Relaxed structures: CdHgSTe

One point defect at a time was put into CdHgSTe: S vacancy; Te-on-S antisite; Hg vacancy. The perfect cell has 36 atoms. Its lattice was held, and the atoms relaxed.

A neutral S vacancy in CdHgSTe (P3m1), 36-atom cell, relaxed in PBE:
{"group": "R3m", "cell": {"a": 13.383, "c": 21.892}, "sites": [["Cd", "3a", 0, 0, 0.1456], ["Cd", "3a", 0, 0, 0.5084], ["Cd", "3a", 0, 0, 0.8449], ["Cd", "18c", 0.0075, 0.3376, 0.5095], ["Hg", "9b", 0.0457, 0.5228, 0.9967], ["Hg", "9b", 0.109, 0.218, 0.9957], ["Hg", "9b", 0.1094, 0.2189, 0.6587], ["S", "3a", 0, 0, 0.6244], ["S", "3a", 0, 0, 0.9613], ["S", "18c", 0.0086, 0.3373, 0.6258], ["Te", "9b", 0.1007, 0.5503, 0.7941], ["Te", "9b", 0.1098, 0.2196, 0.7906], ["Te", "9b", 0.1106, 0.2212, 0.4555]]}

A neutral Te-on-S antisite in CdHgSTe (P3m1), 36-atom cell, relaxed in PBE:
{"group": "R3m", "cell": {"a": 13.383, "c": 21.892}, "sites": [["Cd", "3a", 0, 0, 0.1613], ["Cd", "3a", 0, 0, 0.5085], ["Cd", "3a", 0, 0, 0.8427], ["Cd", "18c", 0.0003, 0.3345, 0.5098], ["Hg", "9b", 0.0973, 0.5487, 0.9958], ["Hg", "9b", 0.1104, 0.5552, 0.6588], ["Hg", "9b", 0.1106, 0.2211, 0.66], ["S", "3a", 0, 0, 0.6256], ["S", "3a", 0, 0, 0.9592], ["S", "18c", 0.0007, 0.3366, 0.2926], ["Te", "3a", 0, 0, 0.29], ["Te", "9b", 0.1054, 0.5527, 0.7885], ["Te", "9b", 0.1092, 0.5546, 0.126], ["Te", "9b", 0.111, 0.2219, 0.791]]}

A neutral Hg vacancy in CdHgSTe (P3m1), 36-atom cell, relaxed in PBE:
{"group": "R3m", "cell": {"a": 13.383, "c": 21.892}, "sites": [["Cd", "9b", 0.2084, 0.1042, 0.2891], ["Cd", "9b", 0.2206, 0.4412, 0.6232], ["Cd", "9b", 0.2212, 0.4424, 0.2874], ["Hg", "3a", 0, 0, 0.4374], ["Hg", "3a", 0, 0, 0.7715], ["Hg", "18c", 0.0076, 0.334, 0.7681], ["S", "9b", 0.2198, 0.4397, 0.7373], ["S", "9b", 0.222, 0.111, 0.7371], ["S", "9b", 0.2222, 0.4443, 0.0717], ["Te", "3a", 0, 0, 0.2233], ["Te", "3a", 0, 0, 0.5692], ["Te", "3a", 0, 0, 0.9032], ["Te", "18c", 0.0033, 0.3348, 0.9012]]}
